Relaxed structures: PtNiGe2

A uniaxial stress strained PtNiGe2 along [001]. Positive strain is tensile. Indices refer to the conventional cell of the ordered crystal (P21/c). The atoms and the rest of the lattice relaxed, so that the only stress is the imposed one.

PtNiGe2 (P21/c), relaxed in PBEsol:
{"group": "P2_1/c", "cell": {"a": 7.104, "b": 5.934, "c": 5.554, "beta": 90.06}, "sites": [["Ge", "4e", 0.1115, 0.5721, 0.1895], ["Ge", "4e", 0.3599, 0.1016, 0.3176], ["Ni", "4e", 0.117, 0.1898, 0.008], ["Pt", "4e", 0.3671, 0.6893, 0.5015]]}

PtNiGe2 (P21/c), relaxed in r2SCAN:
{"group": "P2_1/c", "cell": {"a": 7.122, "b": 5.99, "c": 5.569, "beta": 90.04}, "sites": [["Ge", "4e", 0.1119, 0.571, 0.1912], ["Ge", "4e", 0.3601, 0.099, 0.3158], ["Ni", "4e", 0.1177, 0.1932, 0.0055], ["Pt", "4e", 0.3679, 0.6916, 0.5038]]}

PtNiGe2 (P21/c), -1.2% uniaxial strain along [001], relaxed in PBEsol:
{"group": "P2_1/c", "cell": {"a": 7.151, "b": 5.951, "c": 5.488, "beta": 90.07}, "sites": [["Ge", "4e", 0.1115, 0.5732, 0.1895], ["Ge", "4e", 0.3598, 0.1025, 0.3181], ["Ni", "4e", 0.1174, 0.1905, 0.0082], ["Pt", "4e", 0.3676, 0.6895, 0.5013]]}

PtNiGe2 (P21/c), -2.4% uniaxial strain along [001], relaxed in PBEsol:
{"group": "P2_1/c", "cell": {"a": 7.194, "b": 5.972, "c": 5.421, "beta": 90.08}, "sites": [["Ge", "4e", 0.1115, 0.5742, 0.1896], ["Ge", "4e", 0.3599, 0.1032, 0.3185], ["Ni", "4e", 0.1178, 0.1915, 0.0085], ["Pt", "4e", 0.3679, 0.6898, 0.5013]]}

PtNiGe2 (P21/c), -3.6% uniaxial strain along [001], relaxed in PBEsol:
{"group": "P2_1/c", "cell": {"a": 7.244, "b": 5.996, "c": 5.354, "beta": 90.09}, "sites": [["Ge", "4e", 0.1116, 0.5753, 0.19], ["Ge", "4e", 0.3601, 0.1039, 0.3189], ["Ni", "4e", 0.1182, 0.1931, 0.0086], ["Pt", "4e", 0.3683, 0.69, 0.5013]]}

PtNiGe2 (P21/c), -3.6% uniaxial strain along [001], relaxed in r2SCAN:
{"group": "P2_1/c", "cell": {"a": 7.247, "b": 6.065, "c": 5.369, "beta": 90.07}, "sites": [["Ge", "4e", 0.112, 0.5732, 0.1925], ["Ge", "4e", 0.3602, 0.1007, 0.3157], ["Ni", "4e", 0.1187, 0.1975, 0.0064], ["Pt", "4e", 0.369, 0.693, 0.5029]]}

PtNiGe2 (P21/c), -3.6% uniaxial strain along [001], other dimensions held, relaxed in PBEsol:
{"group": "P2_1/c", "cell": {"a": 7.104, "b": 5.934, "c": 5.354, "beta": 90.06}, "sites": [["Ge", "4e", 0.1112, 0.5728, 0.1875], ["Ge", "4e", 0.3594, 0.1033, 0.3206], ["Ni", "4e", 0.1171, 0.1901, 0.0099], ["Pt", "4e", 0.3676, 0.6883, 0.4997]]}
